Relaxed structures: Mg2ZnO3

In strained Mg2ZnO3, one Mg atom in 8 was replaced by Li, Sn or Sb. All runs used one cell of 24 atoms, in which the atoms and the lattice normal to the strained plane relaxed.

Li substituting for Mg in Mg2ZnO3 (P-3m1), under +1.2% of biaxial strain in the (0001) plane ({111} on the underlying cubic axes), 1 in 8, relaxed in LDA (VASP):
{"group": "P3m1", "cell": {"a": 5.997, "c": 7.147}, "sites": [["Li", "1a", 0, 0, 0.8439], ["Mg", "1b", "1/3", "2/3", 0.1664], ["Mg", "3d", 0.0013, 0.5007, 0.8358], ["Mg", "3d", 0.3288, 0.1644, 0.1604], ["O", "1a", 0, 0, 0.3298], ["O", "1b", "1/3", "2/3", 0.6697], ["O", "1c", "2/3", "1/3", 0.9996], ["O", "3d", 0.1698, 0.3396, 0.0028], ["O", "3d", 0.3434, 0.1717, 0.6636], ["O", "3d", 0.5006, 0.0013, 0.3306], ["Zn", "1c", "2/3", "1/3", 0.497], ["Zn", "3d", 0.1645, 0.329, 0.5047]]}

Sn substituting for Mg in Mg2ZnO3 (P-3m1), under +1.2% of biaxial strain in the (0001) plane ({111} on the underlying cubic axes), 1 in 8, relaxed in LDA (VASP):
{"group": "P3m1", "cell": {"a": 5.997, "c": 7.44}, "sites": [["Mg", "1b", "1/3", "2/3", 0.1754], ["Mg", "3d", 0.0003, 0.5002, 0.835], ["Mg", "3d", 0.3349, 0.1674, 0.171], ["O", "1a", 0, 0, 0.3289], ["O", "1b", "1/3", "2/3", 0.6765], ["O", "1c", "2/3", "1/3", 0.9985], ["O", "3d", 0.0019, 0.501, 0.3283], ["O", "3d", 0.1766, 0.3533, 0.0163], ["O", "3d", 0.3573, 0.1786, 0.654], ["Sn", "1a", 0, 0, 0.8303], ["Zn", "1c", "2/3", "1/3", 0.4882], ["Zn", "3d", 0.1683, 0.3365, 0.4962]]}

Sb substituting for Mg in Mg2ZnO3 (P-3m1), under +1.2% of biaxial strain in the (0001) plane ({111} on the underlying cubic axes), 1 in 8, relaxed in LDA (VASP):
{"group": "P3m1", "cell": {"a": 5.997, "c": 7.484}, "sites": [["Mg", "1b", "1/3", "2/3", 0.1738], ["Mg", "3d", 0.001, 0.5005, 0.8369], ["Mg", "3d", 0.3356, 0.1678, 0.1705], ["O", "1a", 0, 0, 0.3244], ["O", "1b", "1/3", "2/3", 0.6786], ["O", "1c", "2/3", "1/3", 0.0015], ["O", "3d", 0.1759, 0.3517, 0.0119], ["O", "3d", 0.3589, 0.1795, 0.6657], ["O", "3d", 0.5002, 0.0005, 0.3261], ["Sb", "1a", 0, 0, 0.822], ["Zn", "1c", "2/3", "1/3", 0.49], ["Zn", "3d", 0.1705, 0.341, 0.4921]]}
